Monoclinic Sc4ZrO from first principles

The starting structure is a calculated one from the Alexandria database (agm005758150).

The geometry is from r2SCAN (VASP, 520 eV cutoff) under symmetry constraints. Single-point runs followed with vdW-DF3-opt2 (Quantum ESPRESSO). Values from PBEsol (VASP) and the machine-learned potential SevenNet-0 follow a separate relaxation.

Computing times, on virtual CPUs of a shared Intel Xeon server
Method | k-points | One run
r2SCAN (VASP) | 7×7×6 | not given
PBEsol (VASP) | 7×7×6 | not given
vdW-DF3-opt2 (Quantum ESPRESSO) | 7×7×6 | 4.8 min on 16 CPUs
SevenNet-0 | n/a | under 1 s on 1 CPU
One run is the wall time to compute the 12-atom cell from scratch, at fixed geometry with those k-points, plus any analysis of its bands, orbitals and charges, which differs between methods.

vdW-DF3-opt2 is a nonlocal van der Waals functional of the third generation, whose exchange and kernel were fitted together to molecular dimers. The density of states is a broadened average over interpolated bands, and can be 20% or more from the value at the Fermi level itself. The k-mesh alone can make changes of about 3% in the density of states, so its trend here is hardly resolved.

The crystal is monoclinic (C2/c). Its primitive cell in extended XYZ format, in Å:
12
Lattice="7.1662 -2.8479 -0.0308 7.1662 2.8479 -0.0308 -1.5598 0 5.8726" pbc="T T T"
O 2.803 1.424 2.921
O 3.583 -1.424 -0.015
Sc 0.756 0.561 2.565
Sc 12.017 -0.561 3.246
Sc 12.797 0.561 0.31
Sc -0.024 -0.561 5.501
Sc 9.827 -0.377 0.881
Sc 2.946 0.377 4.93
Sc 3.726 -0.377 1.993
Sc 9.047 0.377 3.818
Zr 5.996 -0.597 4.374
Zr 6.776 0.597 1.437

Method | Formation energy (eV/atom) | Volume per atom (Å³) | Density of states within 0.4 eV of E_F (states/eV per atom)
r2SCAN | −1.080 | 19.95 | 1.06
PBEsol | −1.040 | 19.12 | 1.13
SevenNet-0 | −1.003 | 19.09 | n/a
vdW-DF3-opt2 | n/a | n/a | 1.18

It has no band gap in r2SCAN, and the states at the Fermi level are mainly Sc d.

At 0 K, SevenNet-0 finds it unstable, with imaginary vibration at the zone centre (down to 242i cm⁻¹).